Relaxed structures: MoCr4Ir

In MoCr4Ir, one Ir atom in 4 was replaced by Co, Ag or Au. All runs used one cell of 24 atoms, in which the atoms and the lattice relaxed.

MoCr4Ir (F-43m), relaxed in PBEsol (VASP):
{"group": "F-43m", "cell": {"a": 6.657}, "sites": [["Cr", "16e", 0.1263, 0.1263, 0.6263], ["Ir", "4c", 0.25, 0.25, 0.25], ["Mo", "4a", 0, 0, 0]]}

MoCr4Ir (F-43m), relaxed in MS0 (VASP):
{"group": "F-43m", "cell": {"a": 6.645}, "sites": [["Cr", "16e", 0.1266, 0.1266, 0.6266], ["Ir", "4c", 0.25, 0.25, 0.25], ["Mo", "4a", 0, 0, 0]]}

Co substituting for Ir in MoCr4Ir (F-43m), 1 in 4, spin-polarized, relaxed in PBEsol (VASP):
{"group": "P-43m", "cell": {"a": 6.64}, "sites": [["Co", "1b", 0.5, 0.5, 0.5], ["Cr", "4e", 0.1237, 0.1237, 0.8763], ["Cr", "12i", 0.1259, 0.3771, 0.6229], ["Ir", "3d", 0, 0, 0.5], ["Mo", "4e", 0.2516, 0.2516, 0.2516]]}

Co substituting for Ir in MoCr4Ir (F-43m), 1 in 4, spin-polarized, relaxed in MS0 (VASP) (doubtful):
{"group": "P-43m", "cell": {"a": 6.635}, "sites": [["Co", "1b", 0.5, 0.5, 0.5], ["Cr", "4e", 0.1231, 0.1231, 0.877], ["Cr", "12i", 0.1259, 0.377, 0.623], ["Ir", "3d", 0, 0, 0.5], ["Mo", "4e", 0.2509, 0.2509, 0.2509]]}

Ag substituting for Ir in MoCr4Ir (F-43m), 1 in 4, relaxed in PBEsol (VASP):
{"group": "P-43m", "cell": {"a": 6.676}, "sites": [["Ag", "1b", 0.5, 0.5, 0.5], ["Cr", "4e", 0.123, 0.123, 0.877], ["Cr", "12i", 0.1226, 0.3751, 0.6249], ["Ir", "3d", 0, 0, 0.5], ["Mo", "4e", 0.2494, 0.2494, 0.2494]]}

Ag substituting for Ir in MoCr4Ir (F-43m), 1 in 4, relaxed in r2SCAN (VASP):
{"group": "P-43m", "cell": {"a": 6.701}, "sites": [["Ag", "1b", 0.5, 0.5, 0.5], ["Cr", "4e", 0.1227, 0.1227, 0.8773], ["Cr", "12i", 0.1227, 0.3753, 0.6247], ["Ir", "3d", 0, 0, 0.5], ["Mo", "4e", 0.2497, 0.2497, 0.2497]]}

Ag substituting for Ir in MoCr4Ir (F-43m), 1 in 4, relaxed in MS0 (VASP):
{"group": "P-43m", "cell": {"a": 6.666}, "sites": [["Ag", "1b", 0.5, 0.5, 0.5], ["Cr", "4e", 0.1226, 0.1226, 0.8774], ["Cr", "12i", 0.1224, 0.3757, 0.6243], ["Ir", "3d", 0, 0, 0.5], ["Mo", "4e", 0.2497, 0.2497, 0.2497]]}

Au substituting for Ir in MoCr4Ir (F-43m), 1 in 4, relaxed in PBEsol (VASP):
{"group": "P-43m", "cell": {"a": 6.674}, "sites": [["Au", "1b", 0.5, 0.5, 0.5], ["Cr", "4e", 0.1233, 0.1233, 0.8767], ["Cr", "12i", 0.1227, 0.3753, 0.6247], ["Ir", "3d", 0, 0, 0.5], ["Mo", "4e", 0.249, 0.249, 0.249]]}

Au substituting for Ir in MoCr4Ir (F-43m), 1 in 4, relaxed in r2SCAN (VASP):
{"group": "P-43m", "cell": {"a": 6.699}, "sites": [["Au", "1b", 0.5, 0.5, 0.5], ["Cr", "4e", 0.123, 0.123, 0.877], ["Cr", "12i", 0.1228, 0.3756, 0.6244], ["Ir", "3d", 0, 0, 0.5], ["Mo", "4e", 0.2492, 0.2492, 0.2492]]}

Au substituting for Ir in MoCr4Ir (F-43m), 1 in 4, relaxed in MS0 (VASP):
{"group": "P-43m", "cell": {"a": 6.663}, "sites": [["Au", "1b", 0.5, 0.5, 0.5], ["Cr", "4e", 0.1229, 0.1229, 0.8771], ["Cr", "12i", 0.1227, 0.3761, 0.6239], ["Ir", "3d", 0, 0, 0.5], ["Mo", "4e", 0.2493, 0.2493, 0.2493]]}
